Orthorhombic Ti3Co2Cu2Al from first principles

The starting structure is that of TiCu (P4/nmm), with 1/4 of the Ti replaced by Al and 1/2 of the Cu replaced by Co in one ordered arrangement.

How was it computed?
Structure relaxed by PBEsol in the program VASP. Also run on that structure: SCAN+rVV10 (VASP) and r2SCAN (VASP). Relaxed separately: the machine-learned potential PET-OMat-S.

Computing times, on virtual CPUs of a shared Intel Xeon server
Method | k-points | One run
PBEsol (VASP) | 8×8×6 | 3.7 min on 6 CPUs
SCAN+rVV10 (VASP) | 8×8×6 | 19 min on 8 CPUs
r2SCAN (VASP) | 8×8×6 | 57 min on 8 CPUs
PET-OMat-S | n/a | under 1 s on 1 CPU
One run is the wall time to compute the 8-atom cell from scratch, at fixed geometry with those k-points, plus any analysis of its bands, orbitals and charges, which differs between methods.

SCAN+rVV10 is the meta-GGA SCAN with nonlocal correlation for dispersion forces. The density of states is a broadened average over interpolated bands, and can be 20% or more from the value at the Fermi level itself. The spins were started parallel, and another order may lie lower.

Where are the atoms?
The crystal is orthorhombic (Pmm2). Its primitive cell in extended XYZ format, in Å:
8
Lattice="4.2866 0 0 0 4.1931 0 0 0 5.8778" pbc="T T T"
Al 2.143 0 2.037
Ti 2.143 2.097 3.905
Ti 0 2.097 1.972
Ti 0 0 3.852
Co 0 2.097 4.985
Co 0 0 0.753
Cu 2.143 2.097 0.663
Cu 2.143 0 5.344

What does the calculation predict?
Formation energy (eV/atom): PBEsol gives −0.195, PET-OMat-S gives −0.194
Spin moment per atom (μB): PBEsol gives 0.08, SCAN+rVV10 gives 0.22, r2SCAN gives 0.12
Volume per atom (Å³): PBEsol gives 13.21, PET-OMat-S gives 13.65
Bulk modulus (GPa): PET-OMat-S gives 131
Density of states at E_F (states/eV per atom): PBEsol gives 1.00, SCAN+rVV10 gives 0.72, r2SCAN gives 0.75

It has no band gap in PBEsol, and the states at the Fermi level are mainly Ti d and Co d.

What is known of its stability?
At 0 K, PET-OMat-S finds no imaginary vibration in a supercell of 64 atoms.